Relaxed structures from a DFT study of Cu on Mo's site in MoS2 (P63/mmc)

They can include metastable forms and reference structures, such as a clean host or a free molecule. Learned potentials proposed many of the starting structures, and made any amorphous part.

A periodic cell (CuMo17S36, charge -2, atomic moments summing to 2.5 μB), relaxed in r2SCAN+rVV10:
54
Lattice="9.5196 0 0 4.7598 8.2442 0 0 0 12.4361" pbc="T T T"
S 4.777 0.895 1.523
S 9.503 3.711 1.544
S 7.948 6.404 1.537
S 11.098 6.432 1.536
S 1.661 0.859 1.555
S 7.936 0.947 1.595
S 3.128 3.639 1.573
S 6.32 3.674 1.552
S 4.756 6.421 1.575
Cu 9.574 1.382 3.142
Mo 3.233 1.781 3.112
Mo 6.279 1.851 3.11
Mo 4.731 4.574 3.107
Mo 7.893 4.594 3.095
Mo 11.055 4.622 3.098
Mo 6.407 7.273 3.115
Mo 9.524 7.322 3.107
Mo 12.648 7.306 3.114
S 3.124 3.643 4.638
S 9.505 3.666 4.62
S 1.685 0.842 4.693
S 4.78 0.891 4.696
S 7.914 0.928 4.65
S 6.327 3.678 4.654
S 4.754 6.413 4.65
S 7.957 6.386 4.675
S 11.092 6.417 4.675
S 3.171 1.825 7.77
S 6.345 1.825 7.77
S 9.518 1.828 7.77
S 4.755 4.575 7.771
S 7.932 4.572 7.768
S 11.1 4.573 7.767
S 6.343 7.32 7.771
S 9.517 7.322 7.771
S 12.689 7.324 7.768
Mo 1.589 0.912 9.326
Mo 4.762 0.913 9.328
Mo 7.936 0.914 9.327
Mo 3.172 3.661 9.326
Mo 6.348 3.662 9.327
Mo 9.521 3.664 9.328
Mo 4.759 6.41 9.328
Mo 7.934 6.407 9.327
Mo 11.108 6.408 9.327
S 3.169 1.823 10.885
S 6.346 1.824 10.885
S 9.518 1.826 10.883
S 4.755 4.573 10.883
S 7.931 4.572 10.886
S 11.102 4.573 10.887
S 6.343 7.322 10.884
S 9.518 7.32 10.883
S 12.689 7.324 10.885

A periodic cell (CuMo17S36, charge -3, atomic moments summing to 1.6 μB), relaxed in r2SCAN+rVV10:
54
Lattice="9.5196 0 0 4.7598 8.2442 0 0 0 12.4361" pbc="T T T"
S 4.765 0.91 1.519
S 3.179 3.659 1.549
S 6.342 3.675 1.541
S 9.511 3.784 1.45
S 7.94 6.46 1.528
S 11.108 6.452 1.522
S 4.768 6.456 1.59
S 1.578 0.947 1.654
S 7.957 0.968 1.656
Mo 7.933 4.631 3.046
Mo 11.106 4.621 3.049
Mo 3.246 1.826 3.12
Mo 6.263 1.845 3.116
Mo 4.758 4.595 3.098
Mo 6.417 7.297 3.143
Mo 9.522 7.332 3.1
Mo 12.634 7.29 3.138
Cu 9.524 1.355 3.289
S 9.51 3.571 4.495
S 3.152 3.681 4.63
S 6.37 3.693 4.627
S 1.711 0.847 4.733
S 4.767 0.899 4.708
S 7.826 0.878 4.718
S 4.765 6.416 4.666
S 7.984 6.377 4.664
S 11.069 6.376 4.67
S 3.161 1.829 7.779
S 6.334 1.824 7.779
S 9.507 1.83 7.779
S 4.746 4.577 7.779
S 7.922 4.573 7.778
S 11.088 4.573 7.777
S 6.332 7.32 7.779
S 9.507 7.324 7.779
S 12.676 7.325 7.776
Mo 1.579 0.912 9.334
Mo 4.749 0.915 9.339
Mo 7.925 0.914 9.336
Mo 3.161 3.663 9.338
Mo 6.337 3.661 9.338
Mo 9.509 3.667 9.343
Mo 4.747 6.412 9.338
Mo 7.923 6.408 9.339
Mo 11.097 6.407 9.34
S 3.157 1.825 10.899
S 6.336 1.823 10.9
S 9.508 1.827 10.895
S 4.747 4.576 10.899
S 7.918 4.574 10.901
S 11.09 4.574 10.904
S 6.331 7.325 10.896
S 9.508 7.321 10.899
S 12.678 7.327 10.898

A periodic cell (CuMo17S36, charge -3, atomic moments summing to 1.7 μB), relaxed in r2SCAN+rVV10:
54
Lattice="9.5196 0 0 4.7598 8.2442 0 0 0 12.4361" pbc="T T T"
S 9.496 3.993 1.369
S 1.578 0.917 1.632
S 4.762 0.953 1.584
S 3.152 3.67 1.586
S 6.341 3.674 1.594
S 4.747 6.448 1.631
S 7.897 6.519 1.57
S 11.12 6.525 1.57
S 7.979 0.962 1.69
Cu 9.568 2.21 2.764
Mo 3.177 1.817 3.149
Mo 4.74 4.593 3.143
Mo 7.93 4.686 3.078
Mo 11.067 4.673 3.074
Mo 9.502 7.373 3.141
Mo 6.306 1.833 3.167
Mo 6.35 7.304 3.195
Mo 12.659 7.306 3.2
S 9.494 3.69 4.575
S 1.628 0.877 4.741
S 4.744 0.938 4.72
S 3.107 3.683 4.653
S 6.381 3.697 4.659
S 4.746 6.403 4.727
S 7.949 6.423 4.707
S 11.059 6.415 4.708
S 7.861 0.882 4.768
S 3.166 1.828 7.749
S 6.349 1.825 7.748
S 12.689 7.336 7.745
S 9.517 1.834 7.758
S 4.756 4.577 7.756
S 7.932 4.575 7.755
S 11.098 4.578 7.755
S 6.343 7.329 7.751
S 9.515 7.33 7.753
Mo 1.59 0.916 9.312
Mo 4.76 0.92 9.311
Mo 7.934 0.919 9.313
Mo 3.172 3.662 9.314
Mo 6.347 3.66 9.314
Mo 9.519 3.672 9.321
Mo 4.759 6.416 9.314
Mo 7.932 6.413 9.313
Mo 11.109 6.417 9.311
S 3.169 1.827 10.875
S 6.346 1.824 10.877
S 9.518 1.831 10.874
S 4.757 4.578 10.871
S 7.925 4.58 10.873
S 11.107 4.583 10.872
S 6.343 7.328 10.872
S 9.518 7.326 10.872
S 12.689 7.33 10.872

A periodic cell (CuMo17S36, charge -4, atomic moments summing to 0.8 μB), relaxed in r2SCAN+rVV10:
54
Lattice="9.5196 0 0 4.7598 8.2442 0 0 0 12.4361" pbc="T T T"
S 4.78 0.92 1.543
S 9.513 3.766 1.528
S 7.968 6.436 1.535
S 11.118 6.436 1.533
S 1.646 0.87 1.554
S 7.935 0.917 1.574
S 3.175 3.661 1.567
S 6.371 3.669 1.567
S 4.778 6.439 1.581
Mo 3.218 1.814 3.111
Mo 6.312 1.83 3.111
Cu 9.699 1.892 3.094
Mo 4.77 4.587 3.11
Mo 11.11 4.633 3.102
Mo 7.946 4.656 3.102
Mo 6.424 7.289 3.119
Mo 9.534 7.331 3.11
Mo 12.661 7.292 3.119
S 7.932 0.901 4.648
S 3.169 3.666 4.646
S 6.379 3.673 4.646
S 9.515 3.721 4.649
S 1.662 0.858 4.688
S 4.776 0.917 4.68
S 4.776 6.43 4.655
S 7.973 6.425 4.685
S 11.108 6.416 4.687
S 3.169 1.825 7.745
S 6.353 1.827 7.749
S 11.103 4.582 7.749
S 6.347 7.333 7.748
S 12.691 7.337 7.744
S 9.52 1.836 7.76
S 4.759 4.582 7.76
S 7.935 4.582 7.753
S 9.517 7.333 7.753
Mo 1.597 0.914 9.314
Mo 4.763 0.924 9.315
Mo 7.935 0.915 9.316
Mo 3.168 3.659 9.315
Mo 6.352 3.662 9.315
Mo 9.524 3.679 9.318
Mo 4.759 6.424 9.317
Mo 7.932 6.415 9.315
Mo 11.115 6.417 9.314
S 3.17 1.825 10.884
S 6.352 1.825 10.886
S 9.521 1.834 10.872
S 4.758 4.578 10.873
S 7.932 4.581 10.879
S 11.107 4.583 10.881
S 6.349 7.334 10.882
S 9.521 7.328 10.877
S 12.69 7.337 10.884

A periodic cell (CuMo17S36, charge -4, atomic moments summing to 0.9 μB), relaxed in r2SCAN+rVV10:
54
Lattice="9.5196 0 0 4.7598 8.2442 0 0 0 12.4361" pbc="T T T"
S 1.651 0.898 1.5
S 4.779 0.94 1.533
S 7.958 6.44 1.545
S 11.094 6.451 1.525
S 7.945 0.918 1.601
S 3.157 3.695 1.567
S 6.363 3.695 1.583
S 9.524 3.708 1.621
S 4.764 6.448 1.563
Mo 3.199 1.84 3.081
Mo 6.286 1.847 3.133
Mo 4.76 4.612 3.112
Mo 7.934 4.677 3.134
Mo 11.114 4.682 3.127
Mo 6.391 7.342 3.081
Mo 12.646 7.294 3.115
Mo 9.524 7.361 3.111
Cu 9.087 2.093 3.21
S 1.542 0.957 4.563
S 3.158 3.68 4.645
S 4.775 6.459 4.646
S 4.728 0.943 4.681
S 7.869 0.9 4.709
S 6.345 3.706 4.668
S 9.528 3.803 4.722
S 7.931 6.485 4.675
S 11.096 6.462 4.709
S 3.171 1.833 7.773
S 6.342 1.825 7.768
S 9.525 1.834 7.784
S 4.766 4.583 7.785
S 7.934 4.587 7.775
S 11.105 4.584 7.777
S 6.351 7.333 7.779
S 9.524 7.335 7.779
S 12.693 7.337 7.775
Mo 1.599 0.916 9.338
Mo 4.756 0.924 9.338
Mo 7.921 0.927 9.336
Mo 3.179 3.659 9.337
Mo 6.361 3.651 9.337
Mo 9.516 3.674 9.336
Mo 4.776 6.428 9.336
Mo 7.94 6.42 9.339
Mo 11.112 6.421 9.336
S 3.171 1.833 10.904
S 6.345 1.823 10.909
S 9.526 1.834 10.889
S 4.768 4.581 10.887
S 7.934 4.583 10.9
S 11.107 4.583 10.894
S 6.353 7.332 10.897
S 9.526 7.331 10.898
S 12.693 7.338 10.898

A periodic cell (CuMo17S36, charge -3, atomic moments summing to 1.6 μB), relaxed in r2SCAN+rVV10:
54
Lattice="9.5196 0 0 4.7598 8.2442 0 0 0 12.4361" pbc="T T T"
S 1.677 0.87 1.481
S 4.734 0.917 1.497
S 7.788 0.885 1.472
S 4.739 6.433 1.544
S 7.954 6.39 1.548
S 11.042 6.394 1.537
S 3.117 3.694 1.582
S 6.336 3.712 1.572
S 9.482 3.581 1.721
Cu 9.491 1.4 2.919
Mo 3.221 1.839 3.093
Mo 6.232 1.861 3.085
Mo 4.725 4.612 3.108
Mo 6.386 7.317 3.066
Mo 9.496 7.349 3.109
Mo 12.606 7.308 3.07
Mo 7.895 4.639 3.161
Mo 11.073 4.642 3.162
S 7.933 0.993 4.542
S 1.55 0.97 4.558
S 4.739 6.472 4.621
S 4.743 0.924 4.692
S 3.146 3.677 4.661
S 6.307 3.688 4.661
S 7.908 6.473 4.679
S 11.083 6.473 4.69
S 9.479 3.794 4.762
S 3.181 1.831 7.759
S 6.356 1.829 7.759
S 9.528 1.834 7.761
S 4.768 4.586 7.758
S 7.943 4.58 7.752
S 11.112 4.579 7.752
S 6.352 7.33 7.76
S 9.529 7.332 7.758
S 12.7 7.333 7.757
Mo 1.6 0.919 9.319
Mo 4.772 0.922 9.32
Mo 7.945 0.918 9.32
Mo 3.183 3.668 9.317
Mo 6.359 3.668 9.316
Mo 9.531 3.672 9.316
Mo 4.769 6.42 9.319
Mo 7.943 6.413 9.316
Mo 11.119 6.413 9.316
S 3.18 1.832 10.88
S 6.357 1.831 10.881
S 9.529 1.834 10.876
S 4.769 4.581 10.875
S 7.941 4.577 10.876
S 11.112 4.579 10.877
S 6.357 7.328 10.878
S 9.529 7.326 10.875
S 12.697 7.33 10.88

A periodic cell (CuMo17S36, charge -2, atomic moments summing to 2.5 μB), relaxed in r2SCAN+rVV10:
54
Lattice="9.5196 0 0 4.7598 8.2442 0 0 0 12.4361" pbc="T T T"
S 1.644 0.872 1.534
S 4.792 0.911 1.531
S 9.52 3.752 1.532
S 7.963 6.431 1.514
S 11.119 6.444 1.533
S 7.972 0.93 1.617
S 3.172 3.662 1.558
S 6.372 3.655 1.566
S 4.765 6.415 1.561
Mo 3.225 1.799 3.092
Mo 6.321 1.814 3.115
Cu 9.926 2.072 3.061
Mo 4.766 4.573 3.102
Mo 11.107 4.643 3.094
Mo 7.914 4.659 3.101
Mo 6.391 7.258 3.096
Mo 9.526 7.333 3.102
Mo 12.678 7.297 3.115
S 1.607 0.887 4.624
S 3.165 3.656 4.633
S 6.371 3.664 4.645
S 9.517 3.729 4.644
S 4.774 6.412 4.648
S 4.769 0.908 4.677
S 7.921 0.897 4.657
S 7.958 6.434 4.685
S 11.108 6.427 4.675
S 3.168 1.829 7.767
S 6.344 1.826 7.763
S 9.514 1.83 7.768
S 4.754 4.577 7.769
S 7.929 4.576 7.768
S 11.1 4.577 7.766
S 6.34 7.327 7.769
S 9.515 7.328 7.769
S 12.688 7.331 7.763
Mo 1.587 0.917 9.325
Mo 4.761 0.919 9.325
Mo 7.931 0.916 9.324
Mo 3.171 3.664 9.324
Mo 6.347 3.661 9.324
Mo 9.519 3.667 9.325
Mo 4.757 6.415 9.325
Mo 7.931 6.413 9.325
Mo 11.108 6.414 9.323
S 3.168 1.828 10.883
S 6.346 1.826 10.884
S 9.514 1.829 10.881
S 4.755 4.576 10.879
S 7.928 4.576 10.88
S 11.102 4.578 10.881
S 6.34 7.327 10.881
S 9.518 7.325 10.88
S 12.687 7.329 10.884

A periodic cell (CuMo37S76, charge -4, atomic moments summing to 0.8 μB), relaxed in r2SCAN+rVV10:
114
Lattice="-11.1062 -8.2442 0 1.5866 -13.7404 0 -3.1732 -5.4962 12.4361" pbc="T T T"
S -7.929 -15.524 1.544
S -3.19 -12.848 1.549
S -7.884 -10.088 1.536
S -6.292 -7.35 1.542
S 0.014 -7.275 1.54
S -7.881 -21.1 1.569
S -9.519 -18.266 1.578
S -6.344 -18.32 1.571
S -4.773 -15.582 1.559
S -1.614 -15.586 1.553
S -9.513 -12.788 1.56
S -6.338 -12.82 1.553
S -0.029 -12.844 1.594
S -4.724 -10.089 1.56
S -1.547 -10.099 1.582
S -11.111 -10.038 1.578
S -3.136 -7.334 1.559
S -4.759 -4.594 1.557
S -1.583 -4.555 1.559
Mo -6.243 -20.169 3.108
Cu -9.033 -19.871 3.106
Mo -4.76 -17.412 3.112
Mo -7.895 -17.31 3.113
Mo -3.194 -14.669 3.115
Mo -0.05 -14.685 3.119
Mo -9.513 -14.616 3.115
Mo -6.352 -14.637 3.115
Mo -11.106 -11.88 3.115
Mo -7.903 -11.892 3.114
Mo -4.755 -11.927 3.115
Mo -1.636 -11.946 3.118
Mo -9.449 -9.226 3.11
Mo -6.309 -9.173 3.112
Mo -3.14 -9.17 3.114
Mo -0.016 -9.06 3.116
Mo -4.728 -6.435 3.111
Mo -1.559 -6.384 3.114
Mo -3.19 -3.667 3.113
S -7.89 -21.092 4.64
S -9.522 -18.269 4.649
S -6.343 -18.325 4.651
S -3.173 -18.337 4.666
S -4.774 -15.585 4.669
S -1.618 -15.591 4.679
S -11.094 -15.518 4.69
S -7.929 -15.525 4.685
S -0.04 -12.852 4.653
S -9.512 -12.787 4.668
S -6.338 -12.82 4.675
S -3.194 -12.849 4.683
S -7.884 -10.084 4.689
S -4.725 -10.088 4.667
S -1.549 -10.097 4.65
S -11.106 -10.038 4.651
S -6.296 -7.348 4.678
S -3.138 -7.333 4.666
S -1.585 -4.556 4.669
S -11.11 -22.9 7.766
S -9.523 -20.154 7.766
S -6.346 -20.153 7.771
S -11.107 -17.404 7.767
S -7.935 -17.406 7.769
S -4.758 -17.407 7.777
S -1.589 -17.407 7.778
S -12.697 -14.656 7.779
S -9.524 -14.655 7.772
S -6.346 -14.66 7.775
S -3.174 -14.66 7.774
S -11.11 -11.911 7.774
S -7.936 -11.91 7.775
S -4.761 -11.91 7.774
S -1.587 -11.913 7.763
S -9.522 -9.16 7.767
S -6.348 -9.159 7.773
S -3.175 -9.159 7.773
S -4.761 -6.412 7.779
Mo -9.523 -23.817 9.33
Mo -11.11 -21.071 9.325
Mo -7.935 -21.071 9.325
Mo -12.693 -18.326 9.328
Mo -9.524 -18.322 9.325
Mo -6.347 -18.321 9.334
Mo -3.176 -18.324 9.339
Mo -11.108 -15.574 9.332
Mo -7.936 -15.573 9.329
Mo -4.761 -15.576 9.334
Mo -1.587 -15.573 9.333
Mo -12.695 -12.826 9.337
Mo -9.523 -12.826 9.334
Mo -6.347 -12.828 9.332
Mo -3.173 -12.826 9.329
Mo -7.937 -10.076 9.329
Mo -4.761 -10.079 9.332
Mo -6.348 -7.327 9.335
Mo -3.177 -7.328 9.335
S -11.108 -22.899 10.89
S -7.936 -22.9 10.887
S -12.693 -20.155 10.888
S -9.522 -20.154 10.883
S -6.351 -20.153 10.889
S -11.109 -17.408 10.885
S -7.938 -17.406 10.886
S -4.76 -17.408 10.899
S -1.589 -17.404 10.896
S -12.693 -14.657 10.895
S -9.521 -14.658 10.891
S -6.349 -14.659 10.892
S -3.171 -14.656 10.893
S -11.109 -11.908 10.894
S -7.934 -11.908 10.888
S -4.76 -11.911 10.888
S -6.349 -9.163 10.889
S -3.173 -9.164 10.89
S -4.763 -6.411 10.901

A periodic cell (CuMo37S76, charge -3, atomic moments summing to 1.6 μB), relaxed in r2SCAN+rVV10:
114
Lattice="-11.1062 -8.2442 0 1.5866 -13.7404 0 -3.1732 -5.4962 12.4361" pbc="T T T"
S -1.624 -15.592 1.544
S -7.94 -15.529 1.545
S -3.202 -12.851 1.538
S -9.523 -12.793 1.549
S -6.346 -12.824 1.547
S -7.896 -10.093 1.541
S -6.307 -7.356 1.539
S -0.003 -7.276 1.545
S -7.878 -21.094 1.574
S -6.387 -18.338 1.569
S -9.526 -18.234 1.555
S -4.786 -15.591 1.551
S -0.042 -12.836 1.578
S -11.11 -10.062 1.565
S -4.732 -10.091 1.552
S -1.555 -10.084 1.567
S -3.155 -7.332 1.551
S -4.78 -4.596 1.553
S -1.598 -4.559 1.552
Cu -9.511 -20.663 3.124
Mo -6.27 -20.187 3.109
Mo -4.784 -17.419 3.107
Mo -7.953 -17.34 3.102
Mo -3.204 -14.676 3.108
Mo -0.057 -14.711 3.111
Mo -9.523 -14.614 3.106
Mo -6.356 -14.641 3.107
Mo -11.114 -11.892 3.108
Mo -7.918 -11.905 3.108
Mo -4.761 -11.927 3.108
Mo -1.661 -11.929 3.109
Mo -9.462 -9.22 3.111
Mo -6.313 -9.18 3.108
Mo -3.15 -9.166 3.106
Mo 0.005 -9.09 3.102
Mo -4.746 -6.433 3.107
Mo -1.584 -6.383 3.107
Mo -3.202 -3.669 3.107
S -9.526 -18.255 4.634
S -6.39 -18.336 4.643
S -1.552 -10.082 4.644
S -7.866 -21.101 4.657
S -3.194 -18.337 4.661
S -4.787 -15.592 4.664
S -1.626 -15.595 4.673
S -11.108 -15.525 4.665
S -7.942 -15.534 4.666
S -3.203 -12.851 4.678
S -9.523 -12.796 4.666
S -6.346 -12.825 4.668
S -0.053 -12.844 4.653
S -11.11 -10.065 4.656
S -7.893 -10.096 4.676
S -4.73 -10.091 4.663
S -6.304 -7.356 4.676
S -3.154 -7.333 4.662
S -1.598 -4.561 4.664
S -11.107 -22.901 7.768
S -9.52 -20.152 7.763
S -6.345 -20.152 7.765
S -11.104 -17.404 7.762
S -7.934 -17.404 7.761
S -4.758 -17.404 7.771
S -1.586 -17.403 7.774
S -12.694 -14.654 7.771
S -9.52 -14.655 7.768
S -6.343 -14.657 7.77
S -3.171 -14.657 7.771
S -11.107 -11.908 7.771
S -7.934 -11.908 7.77
S -4.758 -11.908 7.77
S -1.585 -11.91 7.766
S -9.52 -9.16 7.766
S -6.346 -9.159 7.769
S -3.172 -9.158 7.768
S -4.758 -6.41 7.772
Mo -9.52 -23.815 9.327
Mo -11.105 -21.069 9.324
Mo -7.932 -21.068 9.322
Mo -12.691 -18.32 9.324
Mo -9.519 -18.319 9.32
Mo -6.346 -18.319 9.325
Mo -3.172 -18.319 9.331
Mo -11.106 -15.573 9.324
Mo -7.932 -15.573 9.323
Mo -4.757 -15.572 9.328
Mo -1.585 -15.57 9.332
Mo -12.692 -12.823 9.331
Mo -9.52 -12.824 9.328
Mo -6.346 -12.824 9.326
Mo -3.171 -12.825 9.328
Mo -7.934 -10.075 9.325
Mo -4.759 -10.075 9.326
Mo -6.346 -7.326 9.326
Mo -3.172 -7.327 9.328
S -11.106 -22.899 10.889
S -7.934 -22.898 10.883
S -12.69 -20.152 10.883
S -9.518 -20.151 10.879
S -6.347 -20.151 10.882
S -11.105 -17.405 10.879
S -7.934 -17.404 10.88
S -4.76 -17.405 10.887
S -1.586 -17.403 10.89
S -12.691 -14.656 10.887
S -9.519 -14.658 10.882
S -6.346 -14.656 10.883
S -3.17 -14.655 10.89
S -11.106 -11.908 10.888
S -7.933 -11.907 10.883
S -4.759 -11.908 10.883
S -6.346 -9.159 10.882
S -3.171 -9.16 10.883
S -4.76 -6.411 10.888

A periodic cell (CuMo37S76, charge -1, atomic moments summing to 1.6 μB), relaxed in r2SCAN+rVV10:
114
Lattice="-11.1062 -8.2442 0 1.5866 -13.7404 0 -3.1732 -5.4962 12.4361" pbc="T T T"
S -1.674 -15.582 1.536
S -0.128 -12.859 1.492
S -3.239 -12.82 1.549
S -11.147 -10.056 1.537
S -7.921 -10.092 1.535
S -9.43 -7.39 1.476
S -6.342 -7.325 1.55
S -6.436 -18.304 1.594
S -4.824 -15.571 1.562
S -7.985 -15.538 1.586
S -9.56 -12.794 1.556
S -6.38 -12.81 1.557
S -4.765 -10.061 1.558
S -1.587 -10.044 1.597
S -3.198 -7.309 1.567
S -0.035 -7.293 1.59
S -4.823 -4.569 1.563
S -1.636 -4.552 1.554
S -9.562 -18.343 1.714
Cu -9.518 -20.546 2.931
Mo -6.331 -20.162 3.099
Mo -4.82 -17.394 3.126
Mo -3.234 -14.651 3.11
Mo -0.093 -14.668 3.074
Mo -9.561 -14.597 3.136
Mo -6.384 -14.623 3.124
Mo -11.151 -11.874 3.102
Mo -7.96 -11.893 3.111
Mo -4.799 -11.891 3.115
Mo -1.677 -11.894 3.108
Mo -9.501 -9.182 3.072
Mo -6.358 -9.158 3.108
Mo -3.196 -9.137 3.13
Mo -4.787 -6.398 3.12
Mo -1.632 -6.364 3.123
Mo -3.232 -3.648 3.111
Mo -8.003 -17.327 3.184
Mo -0.034 -9.083 3.194
S -7.956 -21.06 4.596
S -0.016 -12.781 4.569
S -11.147 -10.024 4.627
S -6.409 -18.331 4.677
S -3.224 -18.304 4.675
S -4.811 -15.563 4.679
S -1.643 -15.557 4.663
S -11.161 -15.475 4.702
S -7.967 -15.483 4.703
S -9.566 -12.763 4.676
S -6.38 -12.795 4.677
S -3.226 -12.822 4.672
S -7.951 -10.063 4.663
S -4.784 -10.063 4.677
S -1.621 -10.07 4.691
S -6.364 -7.329 4.67
S -3.204 -7.301 4.683
S -1.632 -4.529 4.67
S -9.568 -18.124 4.789
S -11.106 -22.898 7.772
S -9.519 -20.151 7.772
S -6.347 -20.152 7.772
S -11.107 -17.403 7.774
S -7.931 -17.402 7.773
S -4.758 -17.403 7.776
S -1.585 -17.404 7.777
S -12.693 -14.655 7.776
S -9.518 -14.656 7.775
S -6.343 -14.655 7.777
S -3.17 -14.656 7.776
S -11.106 -11.907 7.775
S -7.932 -11.908 7.775
S -4.757 -11.909 7.776
S -1.584 -11.91 7.774
S -9.52 -9.158 7.771
S -6.346 -9.16 7.774
S -3.172 -9.16 7.775
S -4.759 -6.41 7.775
Mo -9.52 -23.814 9.329
Mo -11.105 -21.068 9.331
Mo -7.933 -21.067 9.329
Mo -12.692 -18.321 9.332
Mo -9.519 -18.318 9.328
Mo -6.346 -18.319 9.331
Mo -3.172 -18.319 9.333
Mo -11.106 -15.573 9.331
Mo -7.931 -15.572 9.331
Mo -4.757 -15.571 9.332
Mo -1.584 -15.571 9.332
Mo -12.692 -12.823 9.333
Mo -9.519 -12.823 9.331
Mo -6.345 -12.823 9.332
Mo -3.17 -12.825 9.333
Mo -7.934 -10.075 9.329
Mo -4.759 -10.076 9.331
Mo -6.347 -7.327 9.33
Mo -3.173 -7.328 9.33
S -11.106 -22.9 10.89
S -7.934 -22.899 10.886
S -12.69 -20.153 10.889
S -9.518 -20.151 10.886
S -6.346 -20.152 10.886
S -11.105 -17.405 10.886
S -7.932 -17.404 10.886
S -4.76 -17.403 10.888
S -1.585 -17.403 10.89
S -12.692 -14.658 10.887
S -9.518 -14.656 10.886
S -6.344 -14.656 10.889
S -3.169 -14.657 10.892
S -11.104 -11.905 10.887
S -7.932 -11.906 10.887
S -4.758 -11.908 10.888
S -6.347 -9.16 10.885
S -3.173 -9.16 10.887
S -4.76 -6.413 10.887

A periodic cell (CuMo37S76, charge +1, atomic moments summing to 1.6 μB), relaxed in r2SCAN+rVV10:
114
Lattice="-11.1062 -8.2442 0 1.5866 -13.7404 0 -3.1732 -5.4962 12.4361" pbc="T T T"
S -1.626 -15.606 1.542
S -0.091 -12.883 1.482
S -11.106 -10.082 1.534
S -7.879 -10.128 1.542
S -9.385 -7.43 1.471
S -6.395 -18.333 1.613
S -7.945 -15.588 1.605
S -4.778 -15.594 1.567
S -9.52 -12.833 1.561
S -6.342 -12.841 1.566
S -3.198 -12.837 1.552
S -4.735 -10.082 1.562
S -1.563 -10.063 1.594
S -6.308 -7.344 1.56
S -3.164 -7.33 1.569
S 0.006 -7.333 1.598
S -4.781 -4.585 1.569
S -1.592 -4.582 1.556
S -9.525 -18.396 1.714
Cu -9.462 -20.499 2.883
Mo -6.304 -20.188 3.117
Mo -4.778 -17.413 3.138
Mo -6.338 -14.657 3.132
Mo -3.184 -14.671 3.114
Mo -0.048 -14.668 3.073
Mo -9.523 -14.636 3.145
Mo -11.109 -11.9 3.105
Mo -7.928 -11.925 3.119
Mo -4.758 -11.913 3.12
Mo -1.623 -11.908 3.102
Mo -9.457 -9.193 3.068
Mo -6.324 -9.181 3.115
Mo -3.163 -9.159 3.134
Mo -4.749 -6.416 3.124
Mo -1.595 -6.396 3.127
Mo -3.181 -3.673 3.115
Mo -7.979 -17.374 3.217
Mo 0 -9.123 3.204
S -7.909 -21.091 4.609
S 0.053 -12.794 4.57
S -11.104 -10.042 4.627
S -6.357 -18.355 4.702
S -3.176 -18.323 4.682
S -4.76 -15.581 4.688
S -1.59 -15.573 4.662
S -11.128 -15.51 4.711
S -7.922 -15.513 4.713
S -9.53 -12.797 4.684
S -6.339 -12.823 4.682
S -3.174 -12.839 4.671
S -7.918 -10.091 4.666
S -4.751 -10.085 4.684
S -1.595 -10.094 4.699
S -6.322 -7.35 4.675
S -3.17 -7.323 4.689
S -1.587 -4.559 4.675
S -9.532 -18.148 4.819
S -11.106 -22.896 7.775
S -9.519 -20.151 7.78
S -6.348 -20.154 7.776
S -11.106 -17.404 7.78
S -7.932 -17.402 7.779
S -4.76 -17.404 7.778
S -1.585 -17.403 7.777
S -12.692 -14.656 7.778
S -9.517 -14.657 7.779
S -6.344 -14.655 7.779
S -3.171 -14.655 7.778
S -11.106 -11.905 7.776
S -7.931 -11.907 7.777
S -4.757 -11.909 7.779
S -1.583 -11.91 7.778
S -9.519 -9.157 7.776
S -6.346 -9.16 7.777
S -3.171 -9.161 7.778
S -4.76 -6.412 7.777
Mo -9.52 -23.814 9.33
Mo -11.105 -21.068 9.335
Mo -7.933 -21.068 9.334
Mo -12.691 -18.321 9.335
Mo -9.519 -18.319 9.334
Mo -6.346 -18.32 9.332
Mo -3.172 -18.32 9.332
Mo -11.105 -15.572 9.333
Mo -7.931 -15.572 9.335
Mo -4.757 -15.571 9.332
Mo -1.584 -15.571 9.332
Mo -12.691 -12.823 9.332
Mo -9.518 -12.823 9.33
Mo -6.344 -12.823 9.333
Mo -3.171 -12.825 9.334
Mo -7.933 -10.075 9.332
Mo -4.759 -10.076 9.332
Mo -6.347 -7.328 9.331
Mo -3.173 -7.328 9.331
S -11.106 -22.901 10.889
S -7.935 -22.901 10.887
S -12.692 -20.153 10.89
S -9.519 -20.152 10.89
S -6.345 -20.152 10.887
S -11.105 -17.404 10.889
S -7.931 -17.404 10.889
S -4.759 -17.403 10.886
S -1.585 -17.403 10.887
S -12.691 -14.657 10.886
S -9.518 -14.654 10.887
S -6.343 -14.655 10.889
S -3.169 -14.657 10.889
S -11.104 -11.906 10.885
S -7.933 -11.907 10.887
S -4.758 -11.908 10.888
S -6.346 -9.16 10.886
S -3.173 -9.159 10.887
S -4.761 -6.413 10.885
